Relaxed structures: YNi2Al3

Biaxial strain was applied to YNi2Al3 in the (11-20) plane. Positive strain is tensile. Indices refer to the conventional cell of the ordered crystal (P6/mmm). The atoms and the rest of the lattice relaxed, so that the only stress is the imposed one.

YNi2Al3 (P6/mmm), relaxed in PBEsol (VASP):
{"group": "P6/mmm", "cell": {"a": 8.937, "c": 4.034}, "sites": [["Al", "3f", 0, 0.5, 0], ["Al", "6k", 0, 0.2966, 0.5], ["Ni", "6l", 0.1813, 0.3627, 0], ["Y", "1a", 0, 0, 0], ["Y", "2d", "1/3", "2/3", 0.5]]}

YNi2Al3 (P6/mmm), -1.5% biaxial strain in the (11-20) plane, relaxed in PBEsol (VASP):
{"group": "Cmmm", "cell": {"a": 9.035, "b": 15.248, "c": 3.974}, "sites": [["Al", "2b", 0, 0.5, 0], ["Al", "4e", 0.25, 0.25, 0], ["Al", "4h", 0.2032, 0.5, 0.5], ["Al", "8q", 0.1477, 0.1482, 0.5], ["Ni", "4i", 0, 0.1822, 0], ["Ni", "8p", 0.2277, 0.4096, 0], ["Y", "2a", 0, 0, 0], ["Y", "4j", 0, 0.3337, 0.5]]}

YNi2Al3 (P6/mmm), -3% biaxial strain in the (11-20) plane, relaxed in PBEsol (VASP):
{"group": "Cmmm", "cell": {"a": 9.146, "b": 15.016, "c": 3.913}, "sites": [["Al", "2b", 0, 0.5, 0], ["Al", "4e", 0.25, 0.25, 0], ["Al", "4h", 0.2026, 0.5, 0.5], ["Al", "8q", 0.1471, 0.1478, 0.5], ["Ni", "4i", 0, 0.1832, 0], ["Ni", "8p", 0.2271, 0.4097, 0], ["Y", "2a", 0, 0, 0], ["Y", "4j", 0, 0.3339, 0.5]]}

YNi2Al3 (P6/mmm), -4.5% biaxial strain in the (11-20) plane, relaxed in PBEsol (VASP):
{"group": "Cmmm", "cell": {"a": 9.27, "b": 14.784, "c": 3.853}, "sites": [["Al", "2b", 0, 0.5, 0], ["Al", "4e", 0.25, 0.25, 0], ["Al", "4h", 0.2016, 0.5, 0.5], ["Al", "8q", 0.1464, 0.1472, 0.5], ["Ni", "4i", 0, 0.1843, 0], ["Ni", "8p", 0.2263, 0.4099, 0], ["Y", "2a", 0, 0, 0], ["Y", "4j", 0, 0.3341, 0.5]]}

YNi2Al3 (P6/mmm), -4.5% biaxial strain in the (11-20) plane, other dimensions held, relaxed in PBEsol (VASP):
{"group": "Cmmm", "cell": {"a": 8.937, "b": 14.784, "c": 3.853}, "sites": [["Al", "2b", 0, 0.5, 0], ["Al", "4e", 0.25, 0.25, 0], ["Al", "4h", 0.2019, 0.5, 0.5], ["Al", "8q", 0.1476, 0.1482, 0.5], ["Ni", "4i", 0, 0.1834, 0], ["Ni", "8p", 0.2269, 0.4095, 0], ["Y", "2a", 0, 0, 0], ["Y", "4j", 0, 0.3339, 0.5]]}
